Relaxed structures: ZrB2

Superlattices of ZrB2 and NbB2 were built with (10-10) interfaces. Each has n planes of Zr and then n of Nb, and n was varied. Each stands free: its atoms and lattice relaxed, so the two kinds of layer share one in-plane lattice. The two pure crystals are given unstrained, in the same structure.

ZrNbB4 (Pmmm), 1 + 1 superlattice, relaxed in PBEsol (our DFT code):
{"group": "Pmmm", "cell": {"a": 3.122, "b": 3.393, "c": 5.412}, "sites": [["B", "2r", 0, 0.5, 0.3303], ["B", "2t", 0.5, 0.5, 0.1644], ["Nb", "1a", 0, 0, 0], ["Zr", "1d", 0.5, 0, 0.5]]}

ZrNbB4 (Pmmm), 1 + 1 superlattice, relaxed in LDA (Quantum ESPRESSO):
{"group": "Pmmm", "cell": {"a": 3.103, "b": 3.376, "c": 5.379}, "sites": [["B", "2r", 0, 0.5, 0.3302], ["B", "2t", 0.5, 0.5, 0.1644], ["Nb", "1a", 0, 0, 0], ["Zr", "1d", 0.5, 0, 0.5]]}

ZrNbB4 (Pmmm), 1 + 1 superlattice, relaxed in SCAN (VASP):
{"group": "Pmmm", "cell": {"a": 3.126, "b": 3.452, "c": 5.417}, "sites": [["B", "2r", 0, 0.5, 0.3305], ["B", "2t", 0.5, 0.5, 0.1644], ["Nb", "1a", 0, 0, 0], ["Zr", "1d", 0.5, 0, 0.5]]}

ZrNbB4 (Pmmm), 1 + 1 superlattice, relaxed in TM (VASP):
{"group": "Pmmm", "cell": {"a": 3.124, "b": 3.404, "c": 5.415}, "sites": [["B", "2r", 0, 0.5, 0.3301], ["B", "2t", 0.5, 0.5, 0.1643], ["Nb", "1a", 0, 0, 0], ["Zr", "1d", 0.5, 0, 0.5]]}

ZrNbB4 (Pmmm), 1 + 1 superlattice, relaxed in WC (SIESTA):
{"group": "Pmmm", "cell": {"a": 3.136, "b": 3.39, "c": 5.434}, "sites": [["B", "2r", 0, 0.5, 0.3304], ["B", "2t", 0.5, 0.5, 0.1645], ["Nb", "1a", 0, 0, 0], ["Zr", "1d", 0.5, 0, 0.5]]}

ZrNbB4 (Pmma), 2 + 2 superlattice, relaxed in PBEsol (our DFT code):
{"group": "Pmma", "cell": {"a": 3.126, "b": 3.404, "c": 10.794}, "sites": [["B", "2f", 0.25, 0.5, 0.2875], ["B", "2f", 0.25, 0.5, 0.4578], ["B", "2f", 0.25, 0.5, 0.7955], ["B", "2f", 0.25, 0.5, 0.9591], ["Nb", "2e", 0.25, 0, 0.1213], ["Zr", "2e", 0.25, 0, 0.628]]}

ZrNbB4 (Pmma), 2 + 2 superlattice, relaxed in LDA (Quantum ESPRESSO):
{"group": "Pmma", "cell": {"a": 3.105, "b": 3.388, "c": 10.725}, "sites": [["B", "2f", 0.25, 0.5, 0.2875], ["B", "2f", 0.25, 0.5, 0.4578], ["B", "2f", 0.25, 0.5, 0.7956], ["B", "2f", 0.25, 0.5, 0.9591], ["Nb", "2e", 0.25, 0, 0.1213], ["Zr", "2e", 0.25, 0, 0.628]]}

ZrNbB4 (Pmma), 2 + 2 superlattice, relaxed in SCAN (VASP):
{"group": "Pmma", "cell": {"a": 3.128, "b": 3.466, "c": 10.802}, "sites": [["B", "2f", 0.25, 0.5, 0.2874], ["B", "2f", 0.25, 0.5, 0.4577], ["B", "2f", 0.25, 0.5, 0.7955], ["B", "2f", 0.25, 0.5, 0.9589], ["Nb", "2e", 0.25, 0, 0.1212], ["Zr", "2e", 0.25, 0, 0.6278]]}

ZrNbB4 (Pmma), 2 + 2 superlattice, relaxed in TM (VASP):
{"group": "Pmma", "cell": {"a": 3.127, "b": 3.415, "c": 10.8}, "sites": [["B", "2f", 0.25, 0.5, 0.2873], ["B", "2f", 0.25, 0.5, 0.4578], ["B", "2f", 0.25, 0.5, 0.7957], ["B", "2f", 0.25, 0.5, 0.9591], ["Nb", "2e", 0.25, 0, 0.1212], ["Zr", "2e", 0.25, 0, 0.628]]}

ZrNbB4 (Pmma), 2 + 2 superlattice, relaxed in WC (SIESTA):
{"group": "Pmma", "cell": {"a": 3.14, "b": 3.398, "c": 10.843}, "sites": [["B", "2f", 0.25, 0.5, 0.2877], ["B", "2f", 0.25, 0.5, 0.4578], ["B", "2f", 0.25, 0.5, 0.7953], ["B", "2f", 0.25, 0.5, 0.9591], ["Nb", "2e", 0.25, 0, 0.1215], ["Zr", "2e", 0.25, 0, 0.6279]]}
